Relaxed structures: Ba2Se3

Films of Ba2Se3 with (010) faces were cut to different thicknesses. Each has the bulk's composition, and bare surfaces. The in-plane lattice was held at the bulk's, and all atoms relaxed.

Ba2Se3 (P-1), relaxed in HSE06:
{"group": "P-1", "cell": {"a": 5.169, "b": 5.187, "c": 6.696, "alpha": 82.54, "beta": 82.37, "gamma": 74.51}, "sites": [["Ba", "2i", 0.318, 0.3162, 0.235], ["Se", "1a", 0, 0, 0], ["Se", "2i", 0.2831, 0.2838, 0.731]]}

The (010) surface of Ba2Se3 (P-1), 4.9 Å film, relaxed in HSE06:
5
Lattice="5.1905 0.0446 0 -0.9264 6.6314 0 0 0 16.0921" pbc="T T F"
Se 0.033 2.247 6.527
Ba 0.12 5.597 6.781
Se 3.772 0.556 8.046
Ba 1.307 2.103 9.311
Se 1.394 5.453 9.565

The (010) surface of Ba2Se3 (P-1), 4.9 Å film, relaxed in PBEsol:
5
Lattice="5.0914 0.002 0 -0.9624 6.5469 0 0 0 16.0921" pbc="T T F"
Se 0.056 2.228 6.522
Ba 0.074 5.521 6.78
Se 3.696 0.518 8.046
Ba 1.264 2.06 9.312
Se 1.282 5.353 9.57

The (010) surface of Ba2Se3 (P-1), 4.9 Å film, relaxed in r2SCAN:
5
Lattice="5.2148 0.0466 0 -0.9284 6.6602 0 0 0 16.0921" pbc="T T F"
Se 0.035 2.277 6.522
Ba 0.122 5.624 6.775
Se 3.79 0.56 8.046
Ba 1.315 2.11 9.317
Se 1.402 5.457 9.57

The (010) surface of Ba2Se3 (P-1), 9.8 Å film, relaxed in HSE06:
10
Lattice="5.1905 0.0446 0 -0.9264 6.6314 0 0 0 20.9965" pbc="T T F"
Se 0.27 2.446 6.251
Ba 0.416 5.96 6.621
Se 4.061 1.045 7.604
Ba 1.434 2.403 9.475
Se 1.192 5.664 9.532
Se 4.008 2.592 11.464
Ba 3.765 5.854 11.522
Se 2.065 0.58 13.393
Ba 4.783 2.297 14.376
Se -0.261 5.766 14.746

The (010) surface of Ba2Se3 (P-1), 9.8 Å film, relaxed in PBEsol:
10
Lattice="5.0914 0.002 0 -0.9624 6.5469 0 0 0 20.9965" pbc="T T F"
Se 0.157 2.322 6.417
Ba 0.217 5.758 6.678
Se 3.841 0.802 7.813
Ba 1.361 2.307 9.485
Se 1.152 5.528 9.537
Se 3.882 2.571 11.46
Ba 3.673 5.793 11.511
Se 2.155 0.751 13.184
Ba -0.274 2.34 14.319
Se -0.215 5.776 14.579

The (010) surface of Ba2Se3 (P-1), 9.8 Å film, relaxed in r2SCAN:
10
Lattice="5.2148 0.0466 0 -0.9284 6.6602 0 0 0 20.9965" pbc="T T F"
Se 0.231 2.445 6.294
Ba 0.383 5.954 6.622
Se 4.044 1 7.646
Ba 1.44 2.398 9.482
Se 1.204 5.668 9.533
Se 4.023 2.626 11.464
Ba 3.787 5.897 11.515
Se 2.112 0.634 13.35
Ba 4.844 2.34 14.374
Se -0.219 5.803 14.703

The (010) surface of Ba2Se3 (P-1), 14.7 Å film, relaxed in HSE06:
15
Lattice="5.1905 0.0446 0 -0.9264 6.6314 0 0 0 25.901" pbc="T T F"
Se 0.24 2.421 6.259
Ba 0.371 5.935 6.576
Se 4.024 1.01 7.606
Ba 1.438 2.385 9.469
Se 1.19 5.623 9.454
Ba 3.765 5.999 11.422
Se 3.955 2.69 11.477
Se 2.354 1.068 12.95
Se -0.173 6.078 14.424
Ba 0.016 2.769 14.479
Se 2.592 3.145 16.447
Ba 2.344 6.383 16.432
Se 0.684 1.126 18.295
Ba 3.41 2.833 19.325
Se 3.541 6.347 19.641

The (010) surface of Ba2Se3 (P-1), 14.7 Å film, relaxed in PBEsol:
15
Lattice="5.0914 0.002 0 -0.9624 6.5469 0 0 0 25.901" pbc="T T F"
Se 0.158 2.307 6.444
Ba 0.203 5.742 6.662
Se 3.832 0.776 7.826
Ba 1.388 2.297 9.505
Se 1.146 5.497 9.503
Ba 3.665 5.901 11.444
Se 3.883 2.653 11.48
Se 2.3 1.034 12.95
Se -0.244 5.963 14.421
Ba -0.026 2.714 14.457
Se 2.493 3.119 16.398
Ba 2.251 6.319 16.396
Se 0.768 1.293 18.075
Ba 3.435 2.874 19.239
Se 3.48 6.309 19.457

The (010) surface of Ba2Se3 (P-1), 14.7 Å film, relaxed in r2SCAN:
15
Lattice="5.2148 0.0466 0 -0.9284 6.6602 0 0 0 25.901" pbc="T T F"
Se 0.204 2.399 6.32
Ba 0.34 5.91 6.592
Se 4.008 0.942 7.665
Ba 1.449 2.363 9.495
Se 1.196 5.605 9.47
Ba 3.778 6.025 11.415
Se 3.984 2.717 11.482
Se 2.365 1.074 12.95
Se -0.182 6.091 14.419
Ba 0.024 2.783 14.486
Se 2.606 3.203 16.431
Ba 2.353 6.445 16.406
Se 0.722 1.206 18.236
Ba 3.462 2.898 19.309
Se 3.597 6.409 19.581

The (010) surface of Ba2Se3 (P-1), 19.6 Å film, relaxed in HSE06:
20
Lattice="5.1905 0.0446 0 -0.9264 6.6314 0 0 0 30.8054" pbc="T T F"
Se 0.235 2.453 6.228
Ba 0.364 5.968 6.536
Se 4.017 1.041 7.569
Ba 1.427 2.41 9.445
Se 1.177 5.648 9.414
Ba 3.749 6 11.37
Se 3.95 2.694 11.463
Se 2.327 1.03 12.953
Se -0.184 6.044 14.358
Ba 0.025 2.76 14.46
Ba 2.338 6.52 16.346
Se 2.547 3.236 16.448
Se 0.962 1.618 17.852
Se 3.603 6.631 19.343
Ba 3.804 3.325 19.436
Ba 1.862 0.239 21.361
Se 1.186 3.632 21.392
Se 4.463 1.652 23.236
Ba 1.999 3.312 24.27
Se 3.054 0.195 24.578

The (010) surface of Ba2Se3 (P-1), 19.6 Å film, relaxed in PBEsol:
20
Lattice="5.0914 0.002 0 -0.9624 6.5469 0 0 0 30.8054" pbc="T T F"
Se 0.157 2.304 6.447
Ba 0.198 5.739 6.659
Se 3.829 0.772 7.826
Ba 1.389 2.292 9.51
Se 1.139 5.491 9.498
Ba 3.657 5.899 11.431
Se 3.886 2.653 11.489
Se 2.3 1.036 12.943
Se -0.256 5.95 14.388
Ba 0.002 2.721 14.472
Ba 2.241 6.411 16.334
Se 2.499 3.182 16.418
Se 0.905 1.549 17.863
Se 3.448 6.481 19.316
Ba 3.677 3.235 19.375
Ba 1.816 0.293 21.295
Se 1.104 3.641 21.308
Se 4.468 1.815 22.979
Ba 2.044 3.393 24.147
Se 3.049 0.281 24.359

The (010) surface of Ba2Se3 (P-1), 19.6 Å film, relaxed in r2SCAN:
20
Lattice="5.2148 0.0466 0 -0.9284 6.6602 0 0 0 30.8054" pbc="T T F"
Se 0.184 2.369 6.319
Ba 0.316 5.882 6.58
Se 3.985 0.91 7.66
Ba 1.436 2.335 9.492
Se 1.171 5.576 9.456
Ba 3.751 6.001 11.388
Se 3.975 2.7 11.48
Se 2.352 1.063 12.929
Se -0.203 6.052 14.362
Ba 0.037 2.773 14.492
Ba 2.34 6.549 16.314
Se 2.58 3.269 16.444
Se 0.953 1.598 17.877
Se 3.617 6.668 19.326
Ba 3.841 3.368 19.417
Ba 1.87 0.326 21.313
Se 1.206 3.746 21.35
Se 4.535 1.798 23.146
Ba 2.061 3.44 24.226
Se 3.121 0.292 24.487
